Relaxed structures: VW2N3

Shear strain was applied to VW2N3 between [010] and [100]. The strain is the decrease of the right angle between them, in hundredths of a radian. Indices refer to the conventional cell of the ordered crystal (Amm2). On the hexagonal axes of the simpler crystal in which V and W aren't told apart, [010] is of the type <11-20> and [100] is of the type <0001>. Only the atoms relaxed in the strained cells.

VW2N3 (Amm2), +2.25% shear strain between [010] and [100], relaxed in r2SCAN:
{"group": "C2", "cell": {"a": 2.834, "b": 14.635, "c": 2.797, "beta": 91.29}, "sites": [["N", "2a", 0, 0.2206, 0], ["N", "2a", 0, 0.5587, 0], ["N", "2a", 0, 0.8882, 0], ["V", "2b", 0, 0.6677, 0.5], ["W", "2b", 0, 0.0022, 0.5], ["W", "2b", 0, 0.3293, 0.5]]}

VW2N3 (Amm2), +2.25% shear strain between [010] and [100], relaxed in PBE:
{"group": "C2", "cell": {"a": 2.847, "b": 14.707, "c": 2.811, "beta": 91.29}, "sites": [["N", "2a", 0, 0.2207, 0], ["N", "2a", 0, 0.5588, 0], ["N", "2a", 0, 0.8881, 0], ["V", "2b", 0, 0.6677, 0.5], ["W", "2b", 0, 0.0021, 0.5], ["W", "2b", 0, 0.3293, 0.5]]}

VW2N3 (Amm2), +4.5% shear strain between [010] and [100], relaxed in r2SCAN:
{"group": "C2", "cell": {"a": 2.834, "b": 14.635, "c": 2.797, "beta": 92.58}, "sites": [["N", "2a", 0, 0.2207, 0], ["N", "2a", 0, 0.5589, 0], ["N", "2a", 0, 0.8883, 0], ["V", "2b", 0, 0.6676, 0.5], ["W", "2b", 0, 0.0021, 0.5], ["W", "2b", 0, 0.3292, 0.5]]}

VW2N3 (Amm2), +4.5% shear strain between [010] and [100], relaxed in PBE:
{"group": "C2", "cell": {"a": 2.848, "b": 14.707, "c": 2.811, "beta": 92.58}, "sites": [["N", "2a", 0, 0.2207, 0], ["N", "2a", 0, 0.5589, 0], ["N", "2a", 0, 0.8883, 0], ["V", "2b", 0, 0.6676, 0.5], ["W", "2b", 0, 0.002, 0.5], ["W", "2b", 0, 0.3292, 0.5]]}

VW2N3 (Amm2), +6.75% shear strain between [010] and [100], relaxed in r2SCAN:
{"group": "C2", "cell": {"a": 2.835, "b": 14.635, "c": 2.798, "beta": 93.87}, "sites": [["N", "2a", 0, 0.2207, 0], ["N", "2a", 0, 0.5592, 0], ["N", "2a", 0, 0.8885, 0], ["V", "2b", 0, 0.6673, 0.5], ["W", "2b", 0, 0.0019, 0.5], ["W", "2b", 0, 0.329, 0.5]]}

VW2N3 (Amm2), +6.75% shear strain between [010] and [100], relaxed in PBE:
{"group": "C2", "cell": {"a": 2.849, "b": 14.707, "c": 2.812, "beta": 93.87}, "sites": [["N", "2a", 0, 0.2207, 0], ["N", "2a", 0, 0.5592, 0], ["N", "2a", 0, 0.8885, 0], ["V", "2b", 0, 0.6674, 0.5], ["W", "2b", 0, 0.0018, 0.5], ["W", "2b", 0, 0.3291, 0.5]]}
